Relaxed structures: Co4FePtNi12

A uniaxial stress strained Co4FePtNi12 along [100]. Positive strain is tensile. Indices refer to the conventional cell of the ordered crystal (P-1). The atoms and the rest of the lattice relaxed, so that the only stress is the imposed one.

Co4FePtNi12 (P-1), -2% uniaxial strain along [100], spin-polarized, relaxed in PBEsol:
{"group": "P-1", "cell": {"a": 4.214, "b": 6.576, "c": 7.475, "alpha": 71.49, "beta": 84.5, "gamma": 77.72}, "sites": [["Co", "2i", 0.1128, 0.7755, 0.77], ["Co", "2i", 0.3947, 0.7157, 0.2301], ["Fe", "1e", 0.5, 0.5, 0], ["Ni", "2i", 0.0548, 0.3951, 0.8871], ["Ni", "2i", 0.1687, 0.1687, 0.6636], ["Ni", "2i", 0.2228, 0.5567, 0.5536], ["Ni", "2i", 0.2767, 0.9436, 0.4465], ["Ni", "2i", 0.3331, 0.3354, 0.3333], ["Ni", "2i", 0.4408, 0.1193, 0.1158], ["Pt", "1a", 0, 0, 0]]}

Co4FePtNi12 (P-1), -2% uniaxial strain along [100], spin-polarized, relaxed in r2SCAN:
{"group": "P-1", "cell": {"a": 4.248, "b": 6.612, "c": 7.518, "alpha": 71.68, "beta": 84.73, "gamma": 77.4}, "sites": [["Co", "2i", 0.1108, 0.775, 0.7711], ["Co", "2i", 0.3948, 0.7163, 0.231], ["Fe", "1e", 0.5, 0.5, 0], ["Ni", "2i", 0.0552, 0.3946, 0.8865], ["Ni", "2i", 0.1692, 0.1684, 0.6627], ["Ni", "2i", 0.223, 0.5566, 0.5543], ["Ni", "2i", 0.2753, 0.9436, 0.4468], ["Ni", "2i", 0.3332, 0.3341, 0.3358], ["Ni", "2i", 0.4404, 0.1194, 0.1162], ["Pt", "1a", 0, 0, 0]]}

Co4FePtNi12 (P-1), -1% uniaxial strain along [100], spin-polarized, relaxed in PBEsol:
{"group": "P-1", "cell": {"a": 4.257, "b": 6.563, "c": 7.447, "alpha": 71.66, "beta": 84.63, "gamma": 77.33}, "sites": [["Co", "2i", 0.113, 0.7751, 0.7701], ["Co", "2i", 0.3951, 0.7154, 0.2301], ["Fe", "1e", 0.5, 0.5, 0], ["Ni", "2i", 0.0548, 0.3951, 0.887], ["Ni", "2i", 0.1689, 0.1687, 0.6636], ["Ni", "2i", 0.2229, 0.5567, 0.5535], ["Ni", "2i", 0.2765, 0.9436, 0.4464], ["Ni", "2i", 0.3332, 0.335, 0.3333], ["Ni", "2i", 0.4411, 0.1185, 0.1151], ["Pt", "1a", 0, 0, 0]]}

Co4FePtNi12 (P-1), -1% uniaxial strain along [100], spin-polarized, relaxed in r2SCAN:
{"group": "P-1", "cell": {"a": 4.292, "b": 6.599, "c": 7.49, "alpha": 71.84, "beta": 84.83, "gamma": 77.01}, "sites": [["Co", "2i", 0.1109, 0.7746, 0.7712], ["Co", "2i", 0.3952, 0.716, 0.2308], ["Fe", "1e", 0.5, 0.5, 0], ["Ni", "2i", 0.0552, 0.3946, 0.8864], ["Ni", "2i", 0.1693, 0.1684, 0.6625], ["Ni", "2i", 0.2232, 0.5567, 0.5542], ["Ni", "2i", 0.2752, 0.9437, 0.4465], ["Ni", "2i", 0.3333, 0.3338, 0.3358], ["Ni", "2i", 0.4406, 0.1186, 0.1155], ["Pt", "1a", 0, 0, 0]]}

Co4FePtNi12 (P-1), +1% uniaxial strain along [100], spin-polarized, relaxed in PBEsol:
{"group": "P-1", "cell": {"a": 4.343, "b": 6.541, "c": 7.398, "alpha": 71.89, "beta": 84.8, "gamma": 76.63}, "sites": [["Co", "2i", 0.1134, 0.7744, 0.7702], ["Co", "2i", 0.396, 0.715, 0.23], ["Fe", "1e", 0.5, 0.5, 0], ["Ni", "2i", 0.0549, 0.395, 0.8868], ["Ni", "2i", 0.1692, 0.1688, 0.6636], ["Ni", "2i", 0.2229, 0.5566, 0.5532], ["Ni", "2i", 0.2762, 0.9437, 0.446], ["Ni", "2i", "1/3", 0.3342, 0.3332], ["Ni", "2i", 0.4417, 0.1172, 0.1138], ["Pt", "1a", 0, 0, 0]]}

Co4FePtNi12 (P-1), +1% uniaxial strain along [100], spin-polarized, relaxed in r2SCAN:
{"group": "P-1", "cell": {"a": 4.379, "b": 6.577, "c": 7.445, "alpha": 72.03, "beta": 84.97, "gamma": 76.25}, "sites": [["Co", "2i", 0.1111, 0.7739, 0.7714], ["Co", "2i", 0.3959, 0.7155, 0.2304], ["Fe", "1e", 0.5, 0.5, 0], ["Ni", "2i", 0.0551, 0.3946, 0.8861], ["Ni", "2i", 0.1695, 0.1685, 0.6623], ["Ni", "2i", 0.2233, 0.5566, 0.554], ["Ni", "2i", 0.275, 0.944, 0.446], ["Ni", "2i", 0.3336, 0.3332, 0.3359], ["Ni", "2i", 0.4408, 0.1174, 0.1142], ["Pt", "1a", 0, 0, 0]]}

Co4FePtNi12 (P-1), +2% uniaxial strain along [100], spin-polarized, relaxed in PBEsol:
{"group": "P-1", "cell": {"a": 4.386, "b": 6.531, "c": 7.376, "alpha": 71.95, "beta": 84.87, "gamma": 76.3}, "sites": [["Co", "2i", 0.1136, 0.7741, 0.7703], ["Co", "2i", 0.3966, 0.7148, 0.2299], ["Fe", "1e", 0.5, 0.5, 0], ["Ni", "2i", 0.0549, 0.395, 0.8868], ["Ni", "2i", 0.1695, 0.1687, 0.6635], ["Ni", "2i", 0.2229, 0.5566, 0.5531], ["Ni", "2i", 0.2761, 0.9437, 0.4458], ["Ni", "2i", 0.3335, 0.3338, 0.3332], ["Ni", "2i", 0.4419, 0.1166, 0.1133], ["Pt", "1a", 0, 0, 0]]}

Co4FePtNi12 (P-1), +2% uniaxial strain along [100], spin-polarized, relaxed in r2SCAN:
{"group": "P-1", "cell": {"a": 4.422, "b": 6.567, "c": 7.426, "alpha": 72.07, "beta": 84.99, "gamma": 75.89}, "sites": [["Co", "2i", 0.1112, 0.7735, 0.7715], ["Co", "2i", 0.3963, 0.7153, 0.2302], ["Fe", "1e", 0.5, 0.5, 0], ["Ni", "2i", 0.0551, 0.3946, 0.886], ["Ni", "2i", 0.1696, 0.1684, 0.6621], ["Ni", "2i", 0.2233, 0.5565, 0.5539], ["Ni", "2i", 0.275, 0.9441, 0.4458], ["Ni", "2i", 0.3337, 0.3328, 0.336], ["Ni", "2i", 0.4408, 0.1169, 0.1136], ["Pt", "1a", 0, 0, 0]]}

Co4FePtNi12 (P-1), +2% uniaxial strain along [100], other dimensions held, spin-polarized, relaxed in PBEsol:
{"group": "P-1", "cell": {"a": 4.386, "b": 6.558, "c": 7.422, "alpha": 71.76, "beta": 84.62, "gamma": 76.72}, "sites": [["Co", "2i", 0.1132, 0.7745, 0.7703], ["Co", "2i", 0.396, 0.7152, 0.2299], ["Fe", "1e", 0.5, 0.5, 0], ["Ni", "2i", 0.0551, 0.395, 0.8869], ["Ni", "2i", 0.1694, 0.1689, 0.6634], ["Ni", "2i", 0.2232, 0.5566, 0.5533], ["Ni", "2i", 0.2761, 0.9437, 0.446], ["Ni", "2i", 0.3334, 0.3341, 0.3329], ["Ni", "2i", 0.4419, 0.1168, 0.1134], ["Pt", "1a", 0, 0, 0]]}

Co4FePtNi12 (P-1), +2% uniaxial strain along [100], other dimensions held, spin-polarized, relaxed in r2SCAN:
{"group": "P-1", "cell": {"a": 4.422, "b": 6.594, "c": 7.468, "alpha": 71.92, "beta": 84.81, "gamma": 76.38}, "sites": [["Co", "2i", 0.1106, 0.774, 0.7717], ["Co", "2i", 0.3959, 0.7157, 0.2303], ["Fe", "1e", 0.5, 0.5, 0], ["Ni", "2i", 0.0553, 0.3947, 0.886], ["Ni", "2i", 0.1698, 0.1685, 0.662], ["Ni", "2i", 0.2235, 0.5566, 0.5542], ["Ni", "2i", 0.2748, 0.9441, 0.4459], ["Ni", "2i", 0.3339, 0.3331, 0.3358], ["Ni", "2i", 0.4409, 0.1172, 0.1137], ["Pt", "1a", 0, 0, 0]]}
